Computed properties of MgAg3 (Imm2)

This crystal was modelled from Mg (P63/mmc) by replacing 75% of the Mg by Ag in an ordered pattern.

Method
PBE: plane-wave DFT (VASP), gave the structure

Computing times, on virtual CPUs of a shared server
Method | k-points | Work | Runs | Total CPU time
PBE (VASP) | 18×18×18 | 5 cells of 4 atoms, relaxed, some with plasma energy | 60 | 15 h
This crystal was computed as one of a series. A total includes any relaxation, mostly from another method's geometry, and further runs for band edges, spin states, other properties or references, whose cells and meshes can differ.

The plasma energy is the unscreened one, from the bands' slopes on the Fermi surface, which was sampled on a fine grid of its own, and not on the k-mesh. It is not the plasmon's energy, which is shifted by transitions between bands. Among metals that have been measured, Drude fits to optical data mostly come within 10% of such values for simple and noble metals. They are up to about 40% lower for transition metals and their compounds, and lower still for strongly correlated ones. The mean over directions is a root mean square. The product ρλ of resistivity and mean free path follows from the Fermi surface alone, which was sampled on a fine grid of its own, and not on the k-mesh. It assumes one mean free path λ for all electrons, and gives neither ρ nor λ by itself. The smaller it is, the less resistivity a thin film's or wire's surfaces add. As a guide to real films it is rough: among metals that have been measured, fits to resistivity against thickness match it for some, and are larger for most, at times tenfold. The mean over directions is a harmonic one.

Properties
Property | PBE
Formation energy (eV/atom) | −0.127
Volume per atom (Å³) | 18.12
Drude plasma energy (mean over directions), in eV | 7.65
Resistivity times mean free path, ρλ (mean over directions), in 10⁻¹⁶ Ω m² | 10.13

It has no band gap in PBE, and the states at the Fermi level are mainly Ag p and Ag d.

Stability
Its PBE energy of mixing from Mg and Ag in the P63/mmc structure is −129 meV/atom.

Structure
data_MgAg3
_symmetry_space_group_name_H-M 'Imm2'
_symmetry_Int_Tables_number 44
_cell_length_a 3.068
_cell_length_b 9.521
_cell_length_c 4.962
_cell_angle_alpha 90
_cell_angle_beta 90
_cell_angle_gamma 90
loop_
_atom_site_label
_atom_site_fract_x
_atom_site_fract_y
_atom_site_fract_z
Ag1 0 0.2499 0.6794
Ag2 0 0 0.3226
Mg1 0 0.5 0.3187